Relaxed structures: TaP

In strained TaP, one Ta atom in 18 was replaced by Zr, Mo or Hf. All runs used one cell of 36 atoms, in which the atoms and the lattice normal to the strained plane relaxed.

TaP (P-6m2), under -1.2% of biaxial strain in the (0001) plane, relaxed in PBE (VASP):
{"group": "P-6m2", "cell": {"a": 3.281, "c": 3.367}, "sites": [["P", "1b", 0, 0, 0.5], ["Ta", "1c", "1/3", "2/3", 0]]}

Zr substituting for Ta in TaP (P-6m2), under -1.2% of biaxial strain in the (0001) plane, 1 in 18, relaxed in PBE (VASP):
{"group": "R3m", "cell": {"a": 9.844, "c": 20.295}, "sites": [["P", "9b", 0.1079, 0.5539, 0.4708], ["P", "9b", 0.108, 0.554, 0.6402], ["P", "9b", 0.1105, 0.5552, 0.3056], ["P", "9b", 0.1107, 0.2214, 0.3057], ["P", "9b", 0.1109, 0.2219, 0.1386], ["P", "9b", 0.111, 0.5555, 0.1392], ["Ta", "3a", 0, 0, 0.055], ["Ta", "3a", 0, 0, 0.222], ["Ta", "3a", 0, 0, 0.3893], ["Ta", "3a", 0, 0, 0.5558], ["Ta", "3a", 0, 0, 0.7224], ["Ta", "18c", 0.0004, 0.335, 0.8889], ["Ta", "18c", 0.0009, 0.3341, 0.0556], ["Zr", "3a", 0, 0, 0.8888]]}

Mo substituting for Ta in TaP (P-6m2), under -1.2% of biaxial strain in the (0001) plane, 1 in 18, relaxed in PBE (VASP):
{"group": "R3m", "cell": {"a": 9.844, "c": 20.112}, "sites": [["Mo", "3a", 0, 0, 0.8889], ["P", "9b", 0.1101, 0.2203, 0.8064], ["P", "9b", 0.1101, 0.2203, 0.9715], ["P", "9b", 0.1105, 0.5552, 0.9722], ["P", "9b", 0.1109, 0.5554, 0.8057], ["P", "9b", 0.1109, 0.2219, 0.6387], ["P", "9b", 0.111, 0.5555, 0.1389], ["Ta", "3a", 0, 0, 0.056], ["Ta", "3a", 0, 0, 0.2224], ["Ta", "3a", 0, 0, 0.3887], ["Ta", "3a", 0, 0, 0.5554], ["Ta", "3a", 0, 0, 0.722], ["Ta", "18c", 0.0004, 0.3342, 0.3889], ["Ta", "18c", 0.0004, 0.3326, 0.8889]]}

Hf substituting for Ta in TaP (P-6m2), under -1.2% of biaxial strain in the (0001) plane, 1 in 18, relaxed in PBE (VASP):
{"group": "R3m", "cell": {"a": 9.844, "c": 20.274}, "sites": [["Hf", "3a", 0, 0, 0.8888], ["P", "9b", 0.1085, 0.5543, 0.471], ["P", "9b", 0.1087, 0.5544, 0.64], ["P", "9b", 0.1106, 0.5553, 0.3056], ["P", "9b", 0.1108, 0.2216, 0.3057], ["P", "9b", 0.111, 0.2219, 0.1386], ["P", "9b", 0.111, 0.5555, 0.1391], ["Ta", "3a", 0, 0, 0.055], ["Ta", "3a", 0, 0, 0.2221], ["Ta", "3a", 0, 0, 0.3892], ["Ta", "3a", 0, 0, 0.5557], ["Ta", "3a", 0, 0, 0.7224], ["Ta", "18c", 0.0002, 0.3345, 0.8889], ["Ta", "18c", 0.0008, 0.3339, 0.0556]]}
